Relaxed structures: BaEuTi2O6

In BaEuTi2O6, every Ba atom was replaced by Ca, Sr or Pb. Each began in the structure of BaEuTi2O6, and the atoms and the lattice relaxed within its symmetry.

SrEuTi2O6 (I-42m), spin-polarized, relaxed in LDA:
{"group": "I-42m", "cell": {"a": 5.394, "c": 7.769}, "sites": [["Eu", "2a", 0, 0, 0], ["O", "4c", 0, 0.5, 0], ["O", "8i", 0.2069, 0.2069, 0.7551], ["Sr", "2b", 0, 0, 0.5], ["Ti", "4d", 0, 0.5, 0.25]]}

EuPbTi2O6 (I-42m), held on the lattice of BaEuTi2O6, spin-polarized, relaxed in LDA:
{"group": "I-42m", "cell": {"a": 5.479, "c": 7.815}, "sites": [["Eu", "2a", 0, 0, 0], ["O", "4c", 0, 0.5, 0], ["O", "8i", 0.2116, 0.2116, 0.7563], ["Pb", "2b", 0, 0, 0.5], ["Ti", "4d", 0, 0.5, 0.25]]}
